TiNi5Cu2 (I4/mmm)

The starting structure is a calculated one from the Alexandria database (agm006011508).

We optimised the atoms and lattice with plane-wave r2SCAN in our DFT code, keeping the symmetry. We then ran the hybrid HSE06 (our DFT code) on the result. For comparison we relaxed it with PBEsol (our DFT code) and the machine-learned potential MACE-MPA-0.

Computing times, on virtual CPUs of a shared AMD EPYC server
Method | k-points | One run
r2SCAN (our DFT code) | 11×11×11 | 90 s on 1 CPU
r2SCAN (VASP) | 11×11×11 | not given
PBEsol (our DFT code) | 11×11×11 | 68 s on 1 CPU
v2-sregTM (VASP) | 11×11×11 | not given
r2SCAN+rVV10 (our DFT code) | 11×11×11 | 58 s on 1 CPU
HSE06 (our DFT code) | 10×10×10 | 47 s on 16 CPUs
MACE-MPA-0 | n/a | under 1 s on 1 CPU
One run is the wall time to compute the 8-atom cell from scratch, at fixed geometry with those k-points, plus any analysis of its bands, orbitals and charges, which differs between methods.

The properties listed below are for a state with no moment on Ni. HSE06 tends to make a metal's bands too wide and its moments too large, so a GGA is often nearer to measurement. The density of states is a broadened average over interpolated bands, and can be 20% or more from the value at the Fermi level itself.

The crystal is tetragonal (I4/mmm). Its primitive cell in POSCAR format:
TiNi5Cu2
1.0
0 3.5966 0
-3.5966 0 0
1.7983 1.7983 6.8969
Ti Ni Cu
1 5 2
Direct
0 0 0
0.5 0.5 0
0.3739 0.1261 0.2522
0.6261 0.8739 0.7478
0.8739 0.6261 0.2522
0.1261 0.3739 0.7478
0.7495 0.2505 0.5009
0.2505 0.7495 0.4991

Property | Method and value
Formation energy (eV/atom) | r2SCAN gives −0.186, PBEsol gives −0.228, MACE-MPA-0 gives −0.226
Volume per atom (Å³) | r2SCAN gives 11.15, PBEsol gives 11.04, MACE-MPA-0 gives 11.69
Bulk modulus (GPa) | PBEsol gives 206, MACE-MPA-0 gives 164
Density of states at E_F (states/eV per atom) | r2SCAN gives 0.69, HSE06 gives 0.23, PBEsol gives 0.70
Shear modulus (GPa) | PBEsol gives 86, MACE-MPA-0 gives 75
Debye temperature from elasticity (K) | PBEsol gives 467, MACE-MPA-0 gives 441
Highest phonon at Γ (cm⁻¹) | PBEsol gives 288, MACE-MPA-0 gives 269

It has no band gap in r2SCAN, and the states at the Fermi level are mainly Ni d. It has none in HSE06 either.

At 0 K, PBEsol finds no imaginary vibration at the zone centre.